Monoclinic Ni3Zn3Ge2 from first principles

The starting structure is that of Cu3Sn (Pmmn), with Cu replaced by equal parts of Ni and Zn and Sn replaced by Ge in one ordered arrangement.

Structure relaxed by PBEsol in the program VASP. Relaxed separately: the machine-learned potential PET-OMat-S.

Computing times, on virtual CPUs of a shared server
Method | k-points | One run
PBEsol (VASP) | 9×10×8 | 2 min on 6 CPUs
r2SCAN (VASP) | 9×10×8 | 4.4 min on 16 CPUs
PET-OMat-S | n/a | under 1 s on 1 CPU
One run is the wall time to compute the 8-atom cell from scratch, at fixed geometry with those k-points, plus any analysis of its bands, orbitals and charges, which differs between methods.

The density of states is a broadened average over interpolated bands, and can be 20% or more from the value at the Fermi level itself. The properties listed below are for a state with no moment on Ni. The k-mesh alone can make changes of about 3% in the density of states, so its trend here is hardly resolved.

The crystal is monoclinic (Pm). Its primitive cell in POSCAR format:
Ni3Zn3Ge2
1.0
4.4326 0 0
0 4.2037 0
-0.0221 0 5.3607
Ni Zn Ge
3 3 2
Direct
0.8334 0 0.2505
0.8082 0 0.7469
0.1872 0.5 0.7533
0.6906 0.5 0.9982
0.17 0.5 0.2506
0.3112 0 0.5006
0.6965 0.5 0.5155
0.3028 0 0.9845

Property | Method and value
Formation energy (eV/atom) | PBEsol gives −0.158, PET-OMat-S gives −0.116
Volume per atom (Å³) | PBEsol gives 12.49, PET-OMat-S gives 13.04
Bulk modulus (GPa) | PET-OMat-S gives 120
Density of states at E_F (states/eV per atom) | PBEsol gives 0.39

It has no band gap in PBEsol.

At 0 K, PET-OMat-S finds no imaginary vibration in a supercell of 64 atoms.